Relaxed structures: Sc2InGa2N5

In Sc2InGa2N5, every Ga atom was replaced by B or Al. Each began in the structure of Sc2InGa2N5, and the atoms and the lattice relaxed within its symmetry.

Sc2InGa2N5 (P-1), relaxed in r2SCAN (VASP):
{"group": "P-1", "cell": {"a": 5.41, "b": 5.471, "c": 8.238, "alpha": 71.62, "beta": 72.07, "gamma": 81.53}, "sites": [["Ga", "2i", 0.2362, 0.4609, 0.3523], ["Ga", "2i", 0.2575, 0.2618, 0.7395], ["In", "2i", 0.2486, 0.0502, 0.1524], ["N", "1a", 0, 0, 0], ["N", "1h", 0.5, 0.5, 0.5], ["N", "2i", 0.0027, 0.5887, 0.7954], ["N", "2i", 0.0168, 0.2205, 0.5927], ["N", "2i", 0.4891, 0.91, 0.6992], ["N", "2i", 0.4986, 0.6824, 0.1192], ["Sc", "2i", 0.2483, 0.6559, 0.9499], ["Sc", "2i", 0.2563, 0.8442, 0.5479]]}

Sc2InGa2N5 (P-1), relaxed in PBEsol (VASP):
{"group": "P-1", "cell": {"a": 5.389, "b": 5.448, "c": 8.199, "alpha": 71.7, "beta": 72.14, "gamma": 81.61}, "sites": [["Ga", "2i", 0.238, 0.4587, 0.3521], ["Ga", "2i", 0.256, 0.2616, 0.7403], ["In", "2i", 0.2492, 0.0504, 0.1527], ["N", "1a", 0, 0, 0], ["N", "1h", 0.5, 0.5, 0.5], ["N", "2i", 0.0035, 0.5887, 0.7961], ["N", "2i", 0.0168, 0.2198, 0.5928], ["N", "2i", 0.4893, 0.9075, 0.6984], ["N", "2i", 0.4991, 0.6821, 0.1188], ["Sc", "2i", 0.2479, 0.6559, 0.95], ["Sc", "2i", 0.2561, 0.8436, 0.5476]]}

Sc2InGa2N5 (P-1), relaxed in N12 (VASP):
{"group": "P-1", "cell": {"a": 5.36, "b": 5.418, "c": 8.155, "alpha": 71.64, "beta": 72.03, "gamma": 81.61}, "sites": [["Ga", "2i", 0.2355, 0.4617, 0.3519], ["Ga", "2i", 0.2574, 0.2615, 0.7395], ["In", "2i", 0.2495, 0.0505, 0.1526], ["N", "1a", 0, 0, 0], ["N", "1h", 0.5, 0.5, 0.5], ["N", "2i", 0.0043, 0.5881, 0.7962], ["N", "2i", 0.0171, 0.2196, 0.5915], ["N", "2i", 0.487, 0.9105, 0.6986], ["N", "2i", 0.4983, 0.68, 0.1191], ["Sc", "2i", 0.2476, 0.6562, 0.9498], ["Sc", "2i", 0.2567, 0.8437, 0.5478]]}

Sc2InB2N5 (P-1), relaxed in PBEsol (VASP):
{"group": "P-1", "cell": {"a": 5.239, "b": 5.783, "c": 7.609, "alpha": 74.77, "beta": 73.02, "gamma": 82.13}, "sites": [["B", "2i", 0.0212, 0.4985, 0.1218], ["B", "2i", 0.191, 0.0162, 0.8171], ["In", "2i", 0.4081, 0.2428, 0.3746], ["N", "1a", 0, 0, 0], ["N", "1h", 0.5, 0.5, 0.5], ["N", "2i", 0.0966, 0.5118, 0.2873], ["N", "2i", 0.147, 0.9983, 0.6352], ["N", "2i", 0.2291, 0.504, 0.9366], ["N", "2i", 0.4874, 0.0081, 0.8073], ["Sc", "2i", 0.1593, 0.7345, 0.4757], ["Sc", "2i", 0.4182, 0.7472, 0.0652]]}

Sc2InB2N5 (P-1), relaxed in N12 (VASP):
{"group": "P-1", "cell": {"a": 5.289, "b": 5.759, "c": 7.503, "alpha": 75.7, "beta": 74.41, "gamma": 80.66}, "sites": [["B", "2i", 0.0238, 0.5002, 0.1195], ["B", "2i", 0.1858, 0.0115, 0.8213], ["In", "2i", 0.403, 0.2352, 0.3799], ["N", "1a", 0, 0, 0], ["N", "1h", 0.5, 0.5, 0.5], ["N", "2i", 0.0962, 0.5102, 0.2884], ["N", "2i", 0.1403, 0.0024, 0.6368], ["N", "2i", 0.2249, 0.4955, 0.9398], ["N", "2i", 0.4732, 0.9961, 0.8166], ["Sc", "2i", 0.1482, 0.7238, 0.4905], ["Sc", "2i", 0.4149, 0.7489, 0.0741]]}

Sc2InAl2N5 (P-1), relaxed in PBEsol (VASP):
{"group": "P-1", "cell": {"a": 5.31, "b": 5.384, "c": 8.11, "alpha": 71.52, "beta": 71.92, "gamma": 81.35}, "sites": [["Al", "2i", 0.2371, 0.464, 0.3548], ["Al", "2i", 0.2595, 0.2674, 0.7354], ["In", "2i", 0.2478, 0.0527, 0.1525], ["N", "1a", 0, 0, 0], ["N", "1h", 0.5, 0.5, 0.5], ["N", "2i", 0.0039, 0.579, 0.7915], ["N", "2i", 0.0207, 0.2276, 0.5895], ["N", "2i", 0.4838, 0.9156, 0.6995], ["N", "2i", 0.4975, 0.6753, 0.1272], ["Sc", "2i", 0.2488, 0.6556, 0.9512], ["Sc", "2i", 0.252, 0.849, 0.5483]]}

Sc2InAl2N5 (P-1), relaxed in N12 (VASP):
{"group": "P-1", "cell": {"a": 5.275, "b": 5.35, "c": 8.055, "alpha": 71.51, "beta": 71.87, "gamma": 81.38}, "sites": [["Al", "2i", 0.2354, 0.4651, 0.3547], ["Al", "2i", 0.2601, 0.2683, 0.7345], ["In", "2i", 0.2482, 0.0524, 0.1524], ["N", "1a", 0, 0, 0], ["N", "1h", 0.5, 0.5, 0.5], ["N", "2i", 0.0044, 0.5783, 0.7913], ["N", "2i", 0.0213, 0.2284, 0.589], ["N", "2i", 0.4825, 0.9172, 0.6995], ["N", "2i", 0.4972, 0.6734, 0.1281], ["Sc", "2i", 0.2486, 0.656, 0.9512], ["Sc", "2i", 0.2524, 0.8487, 0.5482]]}

Sc2InAl2N5 (P-1), held on the lattice of Sc2InGa2N5, relaxed in r2SCAN (VASP):
{"group": "P-1", "cell": {"a": 5.41, "b": 5.471, "c": 8.238, "alpha": 71.62, "beta": 72.07, "gamma": 81.54}, "sites": [["Al", "2i", 0.2232, 0.4745, 0.3538], ["Al", "2i", 0.2696, 0.2718, 0.7299], ["In", "2i", 0.2469, 0.0522, 0.1521], ["N", "1a", 0, 0, 0], ["N", "1h", 0.5, 0.5, 0.5], ["N", "2i", 0.0047, 0.5803, 0.7903], ["N", "2i", 0.0228, 0.2302, 0.5875], ["N", "2i", 0.4789, 0.9287, 0.7013], ["N", "2i", 0.493, 0.6717, 0.1296], ["Sc", "2i", 0.2485, 0.6584, 0.9509], ["Sc", "2i", 0.2547, 0.8505, 0.549]]}

Sc2InAl2N5 (P-1), held on the lattice of Sc2InGa2N5, relaxed in PBEsol (VASP):
{"group": "P-1", "cell": {"a": 5.387, "b": 5.447, "c": 8.198, "alpha": 71.7, "beta": 72.14, "gamma": 81.61}, "sites": [["Al", "2i", 0.2297, 0.4697, 0.3542], ["Al", "2i", 0.2646, 0.2694, 0.7328], ["In", "2i", 0.2475, 0.0525, 0.1525], ["N", "1a", 0, 0, 0], ["N", "1h", 0.5, 0.5, 0.5], ["N", "2i", 0.005, 0.5798, 0.7913], ["N", "2i", 0.0216, 0.2284, 0.5882], ["N", "2i", 0.4804, 0.9229, 0.7003], ["N", "2i", 0.495, 0.6728, 0.1281], ["Sc", "2i", 0.2484, 0.6572, 0.9511], ["Sc", "2i", 0.2538, 0.8496, 0.5487]]}

Sc2InAl2N5 (P-1), held on the lattice of Sc2InGa2N5, relaxed in N12 (VASP):
{"group": "P-1", "cell": {"a": 5.36, "b": 5.418, "c": 8.155, "alpha": 71.64, "beta": 72.03, "gamma": 81.61}, "sites": [["Al", "2i", 0.2265, 0.4718, 0.3541], ["Al", "2i", 0.2662, 0.2704, 0.7317], ["In", "2i", 0.2478, 0.0522, 0.1525], ["N", "1a", 0, 0, 0], ["N", "1h", 0.5, 0.5, 0.5], ["N", "2i", 0.0059, 0.5791, 0.7911], ["N", "2i", 0.0223, 0.2294, 0.5873], ["N", "2i", 0.4785, 0.9258, 0.7004], ["N", "2i", 0.4941, 0.6701, 0.1293], ["Sc", "2i", 0.2481, 0.6579, 0.9512], ["Sc", "2i", 0.2547, 0.8492, 0.5486]]}
